Relaxed structures: NaCl

Films of NaCl with (110) faces were cut to different thicknesses. Each has the bulk's composition, and bare surfaces. The in-plane lattice was held at the bulk's, and all atoms relaxed.

The (110) surface of NaCl (Fm-3m), 5.9 Å film, relaxed in PBEsol (VASP):
6
Lattice="3.9559 0 0 0 5.5945 0 0 0 16.9519" pbc="T T F"
Cl 1.978 0 6.501
Na 1.978 2.797 6.625
Na 0 0 8.476
Cl 0 2.797 8.476
Na 1.978 2.797 10.327
Cl 1.978 0 10.451

The (110) surface of NaCl (Fm-3m), 7.9 Å film, relaxed in PBEsol (VASP):
8
Lattice="3.9559 0 0 0 5.5945 0 0 0 18.9278" pbc="T T F"
Cl 1.978 0 6.466
Na 1.978 2.797 6.684
Na 0 0 8.343
Cl 0 2.797 8.504
Cl 1.978 0 10.424
Na 1.978 2.797 10.585
Na 0 0 12.244
Cl 0 2.797 12.462

The (110) surface of NaCl (Fm-3m), 9.9 Å film, relaxed in PBEsol (VASP):
10
Lattice="3.9559 0 0 0 5.5945 0 0 0 20.9038" pbc="T T F"
Cl 1.978 0 6.479
Na 1.978 2.797 6.651
Na 0 0 8.389
Cl 0 2.797 8.473
Cl 1.978 0 10.452
Na 1.978 2.797 10.452
Cl 0 2.797 12.431
Na 0 0 12.514
Na 1.978 2.797 14.253
Cl 1.978 0 14.424

The (110) surface of NaCl (Fm-3m), 11.9 Å film, relaxed in PBEsol (VASP):
12
Lattice="3.9559 0 0 0 5.5945 0 0 0 22.8797" pbc="T T F"
Cl 1.978 0 6.45
Na 1.978 2.797 6.65
Na 0 0 8.345
Cl 0 2.797 8.479
Cl 1.978 0 10.416
Na 1.978 2.797 10.51
Na 0 0 12.37
Cl 0 2.797 12.464
Cl 1.978 0 14.401
Na 1.978 2.797 14.535
Na 0 0 16.229
Cl 0 2.797 16.429
